Relaxed structures: Mo2P

In Mo2P, every Mo atom was replaced by Cr or W. Each began in the structure of Mo2P, and the atoms and the lattice relaxed within its symmetry.

W2P (I41/amd), unstable to distortion according to a learned potential, relaxed in PBE (VASP):
{"group": "I4_1/amd", "origin": 2, "cell": {"a": 4.812, "c": 8.215}, "sites": [["P", "4a", 0, 0.25, 0.875], ["W", "8e", 0, 0.25, 0.1793]]}

Cr2P (I41/amd), held on the lattice of Mo2P, spin-polarized, relaxed in PBE (VASP):
{"group": "I4_1/amd", "origin": 2, "cell": {"a": 4.783, "c": 8.188}, "sites": [["Cr", "8e", 0, 0.25, 0.1594], ["P", "4a", 0, 0.25, 0.875]]}
